Relaxed structures: Ba2SrSnO

In Ba2SrSnO, every Ba atom was replaced by Ca or Pb. Each began in the structure of Ba2SrSnO, and the atoms and the lattice relaxed within its symmetry.

Ba2SrSnO (P4/mmm), relaxed in vdW-DF-cx (VASP):
{"group": "P4/mmm", "cell": {"a": 5.366, "c": 5.196}, "sites": [["Ba", "2e", 0, 0.5, 0.5], ["O", "1d", 0.5, 0.5, 0.5], ["Sn", "1a", 0, 0, 0], ["Sr", "1c", 0.5, 0.5, 0]]}

Ba2SrSnO (P4/mmm), relaxed in SCAN+rVV10 (VASP):
{"group": "P4/mmm", "cell": {"a": 5.402, "c": 5.215}, "sites": [["Ba", "2e", 0, 0.5, 0.5], ["O", "1d", 0.5, 0.5, 0.5], ["Sn", "1a", 0, 0, 0], ["Sr", "1c", 0.5, 0.5, 0]]}

Ba2SrSnO (P4/mmm), relaxed in LC-ωPBE (our DFT code):
{"group": "P4/mmm", "cell": {"a": 5.381, "c": 5.29}, "sites": [["Ba", "2e", 0, 0.5, 0.5], ["O", "1d", 0.5, 0.5, 0.5], ["Sn", "1a", 0, 0, 0], ["Sr", "1c", 0.5, 0.5, 0]]}

SrCa2SnO (P4/mmm), relaxed in PBEsol (our DFT code):
{"group": "P4/mmm", "cell": {"a": 4.836, "c": 4.998}, "sites": [["Ca", "2e", 0, 0.5, 0.5], ["O", "1d", 0.5, 0.5, 0.5], ["Sn", "1a", 0, 0, 0], ["Sr", "1c", 0.5, 0.5, 0]]}

SrCa2SnO (P4/mmm), relaxed in vdW-DF-cx (VASP):
{"group": "P4/mmm", "cell": {"a": 4.846, "c": 5.017}, "sites": [["Ca", "2e", 0, 0.5, 0.5], ["O", "1d", 0.5, 0.5, 0.5], ["Sn", "1a", 0, 0, 0], ["Sr", "1c", 0.5, 0.5, 0]]}

SrCa2SnO (P4/mmm), relaxed in SCAN+rVV10 (VASP):
{"group": "P4/mmm", "cell": {"a": 4.864, "c": 5.027}, "sites": [["Ca", "2e", 0, 0.5, 0.5], ["O", "1d", 0.5, 0.5, 0.5], ["Sn", "1a", 0, 0, 0], ["Sr", "1c", 0.5, 0.5, 0]]}

SrCa2SnO (P4/mmm), relaxed in LAK (VASP):
{"group": "P4/mmm", "cell": {"a": 4.925, "c": 5.088}, "sites": [["Ca", "2e", 0, 0.5, 0.5], ["O", "1d", 0.5, 0.5, 0.5], ["Sn", "1a", 0, 0, 0], ["Sr", "1c", 0.5, 0.5, 0]]}

SrCa2SnO (P4/mmm), relaxed in LC-ωPBE (our DFT code):
{"group": "P4/mmm", "cell": {"a": 4.889, "c": 5.005}, "sites": [["Ca", "2e", 0, 0.5, 0.5], ["O", "1d", 0.5, 0.5, 0.5], ["Sn", "1a", 0, 0, 0], ["Sr", "1c", 0.5, 0.5, 0]]}

SrCa2SnO (P4/mmm), relaxed in HSE06 (our DFT code):
{"group": "P4/mmm", "cell": {"a": 4.895, "c": 5.038}, "sites": [["Ca", "2e", 0, 0.5, 0.5], ["O", "1d", 0.5, 0.5, 0.5], ["Sn", "1a", 0, 0, 0], ["Sr", "1c", 0.5, 0.5, 0]]}

SrCa2SnO (P4/mmm), relaxed in LDA (SIESTA):
{"group": "P4/mmm", "cell": {"a": 4.772, "c": 4.95}, "sites": [["Ca", "2e", 0, 0.5, 0.5], ["O", "1d", 0.5, 0.5, 0.5], ["Sn", "1a", 0, 0, 0], ["Sr", "1c", 0.5, 0.5, 0]]}

SrPb2SnO (P4/mmm), unstable to distortion according to a learned potential, relaxed in vdW-DF-cx (VASP):
{"group": "P4/mmm", "cell": {"a": 5.051, "c": 4.908}, "sites": [["O", "1d", 0.5, 0.5, 0.5], ["Pb", "2e", 0, 0.5, 0.5], ["Sn", "1a", 0, 0, 0], ["Sr", "1c", 0.5, 0.5, 0]]}

SrPb2SnO (P4/mmm), unstable to distortion according to a learned potential, relaxed in SCAN+rVV10 (VASP):
{"group": "P4/mmm", "cell": {"a": 5.075, "c": 4.882}, "sites": [["O", "1d", 0.5, 0.5, 0.5], ["Pb", "2e", 0, 0.5, 0.5], ["Sn", "1a", 0, 0, 0], ["Sr", "1c", 0.5, 0.5, 0]]}

SrPb2SnO (P4/mmm), unstable to distortion according to a learned potential, relaxed in LAK (VASP):
{"group": "P4/mmm", "cell": {"a": 5.216, "c": 5.016}, "sites": [["O", "1d", 0.5, 0.5, 0.5], ["Pb", "2e", 0, 0.5, 0.5], ["Sn", "1a", 0, 0, 0], ["Sr", "1c", 0.5, 0.5, 0]]}

SrPb2SnO (P4/mmm), unstable to distortion according to a learned potential, relaxed in HSE06 (our DFT code):
{"group": "P4/mmm", "cell": {"a": 5.108, "c": 4.906}, "sites": [["O", "1d", 0.5, 0.5, 0.5], ["Pb", "2e", 0, 0.5, 0.5], ["Sn", "1a", 0, 0, 0], ["Sr", "1c", 0.5, 0.5, 0]]}

SrPb2SnO (P4/mmm), held on the lattice of Ba2SrSnO, relaxed in r2SCAN (our DFT code):
{"group": "P4/mmm", "cell": {"a": 5.43, "c": 5.259}, "sites": [["O", "1d", 0.5, 0.5, 0.5], ["Pb", "2e", 0, 0.5, 0.5], ["Sn", "1a", 0, 0, 0], ["Sr", "1c", 0.5, 0.5, 0]]}

SrPb2SnO (P4/mmm), held on the lattice of Ba2SrSnO, relaxed in PBEsol (our DFT code):
{"group": "P4/mmm", "cell": {"a": 5.361, "c": 5.179}, "sites": [["O", "1d", 0.5, 0.5, 0.5], ["Pb", "2e", 0, 0.5, 0.5], ["Sn", "1a", 0, 0, 0], ["Sr", "1c", 0.5, 0.5, 0]]}

SrPb2SnO (P4/mmm), held on the lattice of Ba2SrSnO, relaxed in vdW-DF-cx (VASP):
{"group": "P4/mmm", "cell": {"a": 5.363, "c": 5.2}, "sites": [["O", "1d", 0.5, 0.5, 0.5], ["Pb", "2e", 0, 0.5, 0.5], ["Sn", "1a", 0, 0, 0], ["Sr", "1c", 0.5, 0.5, 0]]}

SrPb2SnO (P4/mmm), held on the lattice of Ba2SrSnO, relaxed in SCAN+rVV10 (VASP):
{"group": "P4/mmm", "cell": {"a": 5.4, "c": 5.219}, "sites": [["O", "1d", 0.5, 0.5, 0.5], ["Pb", "2e", 0, 0.5, 0.5], ["Sn", "1a", 0, 0, 0], ["Sr", "1c", 0.5, 0.5, 0]]}

SrPb2SnO (P4/mmm), held on the lattice of Ba2SrSnO, relaxed in LAK (VASP):
{"group": "P4/mmm", "cell": {"a": 5.504, "c": 5.317}, "sites": [["O", "1d", 0.5, 0.5, 0.5], ["Pb", "2e", 0, 0.5, 0.5], ["Sn", "1a", 0, 0, 0], ["Sr", "1c", 0.5, 0.5, 0]]}

SrPb2SnO (P4/mmm), held on the lattice of Ba2SrSnO, relaxed in HSE06 (our DFT code):
{"group": "P4/mmm", "cell": {"a": 5.424, "c": 5.257}, "sites": [["O", "1d", 0.5, 0.5, 0.5], ["Pb", "2e", 0, 0.5, 0.5], ["Sn", "1a", 0, 0, 0], ["Sr", "1c", 0.5, 0.5, 0]]}

SrPb2SnO (P4/mmm), held on the lattice of Ba2SrSnO, relaxed in LDA (SIESTA):
{"group": "P4/mmm", "cell": {"a": 5.329, "c": 5.1}, "sites": [["O", "1d", 0.5, 0.5, 0.5], ["Pb", "2e", 0, 0.5, 0.5], ["Sn", "1a", 0, 0, 0], ["Sr", "1c", 0.5, 0.5, 0]]}
